Computed properties of Ca6Mg3Ag2Au (Cmmm)

This crystal was derived from Ca2MgAu (P4/mmm) by replacing 66.7% of the Au by Ag in an ordered pattern.

PBEsol: plane-wave DFT, gave the structure
PET-OMAD-S: machine-learned potential, relaxed for itself
r2SCAN: meta-GGA DFT, relaxed for itself

Computing times, on virtual CPUs of a shared AMD EPYC server
Method | k-points | One run
PBEsol | 9×9×6 | 1.9 min on 2 CPUs
r2SCAN | 9×9×6 | 2.2 min on 2 CPUs
PET-OMAD-S | n/a | under 1 s on 1 CPU
One run is the wall time to compute the 12-atom cell from scratch, at fixed geometry with those k-points, plus any analysis of its bands, orbitals and charges, which differs between methods.

The density of states is a broadened average over interpolated bands, and can be 20% or more from the value at the Fermi level itself.

data_Ca6Mg3Ag2Au
_symmetry_space_group_name_H-M 'Cmmm'
_symmetry_Int_Tables_number 65
_cell_length_a 5.174
_cell_length_b 15.554
_cell_length_c 7.981
_cell_angle_alpha 90
_cell_angle_beta 90
_cell_angle_gamma 90
loop_
_atom_site_label
_atom_site_fract_x
_atom_site_fract_y
_atom_site_fract_z
Mg1 0 0.167 0
Mg2 0 0.5 0
Ca1 0 0 0.2837
Ca2 0 0.3361 0.2797
Ag1 0 0.1711 0.5
Au1 0 0.5 0.5

Property | Method and value
Formation energy (eV/atom) | PBEsol gives −0.266, PET-OMAD-S gives −0.268, r2SCAN gives −0.265
Volume per atom (Å³) | PBEsol gives 26.76, PET-OMAD-S gives 26.65, r2SCAN gives 27.68
Bulk modulus (GPa) | PET-OMAD-S gives 33, r2SCAN gives 33
Density of states within 0.4 eV of E_F (states/eV per atom) | PBEsol gives 0.75, r2SCAN gives 0.71
Shear modulus (GPa) | PET-OMAD-S gives 17, r2SCAN gives 16
Debye temperature from elasticity (K) | PET-OMAD-S gives 234, r2SCAN gives 227

It has no band gap in PBEsol.

At 0 K, PBEsol finds no imaginary vibration at the zone centre.